Trigonal SrAgIn2 from first principles

The starting structure is a calculated one from the Alexandria database (agm003179381).

Structure relaxed by r2SCAN in the program VASP. Also run on that structure: the hybrid HSE06 (VASP). Relaxed separately: PBEsol (Quantum ESPRESSO) and the machine-learned potential PET-MAD-S 1.6.

Computing times, on virtual CPUs of a shared Intel Xeon server
Method | k-points | One run
r2SCAN (VASP) | 9×9×9 | not given
r2SCAN (GPAW) | 9×9×9 | 5.8 min on 4 CPUs
PBEsol (Quantum ESPRESSO) | 9×9×9 | not given
HSE06 (VASP) | 8×8×8 | not given
PET-MAD-S 1.6 | n/a | under 1 s on 1 CPU
One run is the wall time to compute the 4-atom cell from scratch, at fixed geometry with those k-points, plus any analysis of its bands, orbitals and charges, which differs between methods. HSE06 (VASP) takes its exact exchange from every second k-point along each axis.

The Fermi velocity is from interpolated bands, which at times puts it 10 to 20% too low. HSE06 tends to make a metal's bands too wide and its moments too large, so a GGA is often nearer to measurement. The density of states is a broadened average over interpolated bands, and can be 20% or more from the value at the Fermi level itself.

Property | Method and value
Formation energy (eV/atom) | r2SCAN gives −0.379, PBEsol gives −0.312, PET-MAD-S 1.6 gives −0.383
Volume per atom (Å³) | r2SCAN gives 28.70, PBEsol gives 27.46, PET-MAD-S 1.6 gives 28.18
Bulk modulus (GPa) | PET-MAD-S 1.6 gives 39
Density of states at E_F (states/eV per atom) | r2SCAN gives 0.42, HSE06 gives 0.37, PBEsol gives 0.48
Shear modulus (GPa) | PET-MAD-S 1.6 gives 22
Debye temperature from elasticity (K) | PET-MAD-S 1.6 gives 204
Highest phonon at Γ (cm⁻¹) | PET-MAD-S 1.6 gives 145
Mean Fermi velocity (10⁵ m/s) | r2SCAN gives 6.4, HSE06 gives 7.3, PBEsol gives 5.9

It has no band gap in r2SCAN. It has none in HSE06 either.

At 0 K, optPBE-vdW in the program VASP finds no imaginary vibration at the zone centre.

The crystal is trigonal (R-3m). Its primitive cell in POSCAR format:
SrAgIn2
1.0
4.7087 0 0
-2.3543 -4.0778 0
0 2.7186 -5.9789
Sr Ag In
1 1 2
Direct
0 0 0
0.5 0 0.5
0.7871 0.5741 0.3612
0.2129 0.4259 0.6388